Computed properties of Ti2Rh2In (P4/mbm)

Ti2Rh2In was built from Ti2Co2In (P4/mbm) by replacing Co by Rh.

How was it computed?
Structure relaxed by r2SCAN in the program VASP. Relaxed separately: PBEsol (Quantum ESPRESSO) and the machine-learned potential MACE-MPA-0.

Computing times, on virtual CPUs of a shared Intel Xeon server
Method | k-points | One run
r2SCAN (VASP) | 5×5×11 | not given
PBEsol (Quantum ESPRESSO) | 5×5×11 | 2.3 min on 8 CPUs
TASK (VASP) | 5×5×11 | not given
MACE-MPA-0 | n/a | under 1 s on 1 CPU
One run is the wall time to compute the 10-atom cell from scratch, at fixed geometry with those k-points, plus any analysis of its bands, orbitals and charges, which differs between methods.

The density of states is a broadened average over interpolated bands, and can be 20% or more from the value at the Fermi level itself.

What does the calculation predict?
Property | Method and value
Formation energy (eV/atom) | r2SCAN gives −0.692, PBEsol gives −0.636, MACE-MPA-0 gives −0.655
Volume per atom (Å³) | r2SCAN gives 16.32, PBEsol gives 15.94, MACE-MPA-0 gives 16.45
Bulk modulus (GPa) | MACE-MPA-0 gives 147
Density of states at E_F (states/eV per atom) | r2SCAN gives 0.74, PBEsol gives 0.75

It has no band gap in r2SCAN, and the states at the Fermi level are mainly Ti d and Rh d.

What is known of its stability?
At 0 K, MACE-MPA-0 finds no imaginary vibration in a supercell of 40 atoms.

Where are the atoms?
Tetragonal, P4/mbm (No. 127), with a = 7.378 Å, c = 2.998 Å
Ti 4g (0.338, 0.162, 0)
Rh 4h (0.133, 0.367, 1/2)
In 2b (0, 0, 1/2)